Relaxed structures: SnGe3

In SnGe3, every Sn atom was replaced by Si or Pb. Each began in the structure of SnGe3, and the atoms and the lattice relaxed within its symmetry.

PbGe3 (R3m), relaxed in PBE (GPAW):
{"group": "R3m", "cell": {"a": 4.298, "c": 21.344}, "sites": [["Ge", "3a", 0, 0, 0.0004], ["Ge", "3a", 0, 0, 0.1173], ["Ge", "3a", 0, 0, 0.6312], ["Pb", "3a", 0, 0, 0.5011]]}

PbGe3 (R3m), held on the lattice of SnGe3, relaxed in PBE (GPAW):
{"group": "R3m", "cell": {"a": 4.237, "c": 20.801}, "sites": [["Ge", "3a", 0, 0, 0.0002], ["Ge", "3a", 0, 0, 0.3685], ["Ge", "3a", 0, 0, 0.8824], ["Pb", "3a", 0, 0, 0.4989]]}
